Crystal record: Cd3Pb3S5Se (P3m1)

Cd3Pb3S5Se was modelled from Cd3Zn3S5Se (P3m1; itself made from CdS by substitution) by replacing Zn by Pb.

Method
We optimised the atoms and lattice with plane-wave r2SCAN in VASP, keeping the symmetry. We then ran the hybrid HSE06@PBE (GPAW) on the result.

Computing times, on virtual CPUs of a shared server
Method | k-points | One run
r2SCAN (VASP) | 7×7×1 | not given
r2SCAN (GPAW) | 7×7×1 | 5.9 min on 8 CPUs
MS2 (GPAW) | 7×7×1 | 6.2 min on 8 CPUs
HSE06@PBE (GPAW) | 4×4×1 | 2.1 min on 4 CPUs
One run is the wall time to compute the 12-atom cell from scratch, at fixed geometry with those k-points, plus any analysis of its bands, orbitals and charges, which differs between methods.

An atom moved by 1.2 Å as the cell relaxed, so its bonds may not be those that it was built with. A machine-learned potential finds that this structure, once disturbed, distorts and gains at least 65 meV per atom. The HSE06@PBE k-mesh misses a band edge, which was reached by a step of 0.08 eV along the r2SCAN bands. Spin-orbit coupling is left out of the properties listed below, though the crystal holds Pb. The formation energy's elemental references include the S8 molecule.

Structure
data_Cd3Pb3S5Se
_symmetry_space_group_name_H-M 'P3m1'
_symmetry_Int_Tables_number 156
_cell_length_a 4.21
_cell_length_b 4.21
_cell_length_c 23.639
_cell_angle_alpha 90
_cell_angle_beta 90
_cell_angle_gamma 120
loop_
_atom_site_label
_atom_site_fract_x
_atom_site_fract_y
_atom_site_fract_z
S1 0.6667 0.3333 0.6958
S2 0.3333 0.6667 0.5068
S3 0 0 0.3638
S4 0.6667 0.3333 0.2224
S5 0.3333 0.6667 0.0812
Pb1 0 0 0.0249
Pb2 0.6667 0.3333 0.8256
Pb3 0.3333 0.6667 0.6381
Se1 0 0 0.8908
Cd1 0 0 0.4746
Cd2 0.6667 0.3333 0.3336
Cd3 0.3333 0.6667 0.1925

Stability
At 0 K, the machine-learned potential MACE-MPA-0 finds a vibration that is very soft or unstable.

Properties
Property | r2SCAN | HSE06@PBE
Band gap (eV) | 0.76 | 1.08
Formation energy (eV/atom) | −0.610 | n/a
Volume per atom (Å³) | 30.24 | n/a
Harmonic-mean electron mass (m_e) | 0.813 | n/a

In r2SCAN the gap is indirect; the valence edge is mainly S p. PBEsol in the program VASP disagrees on the formation energy, giving −0.448 eV/atom.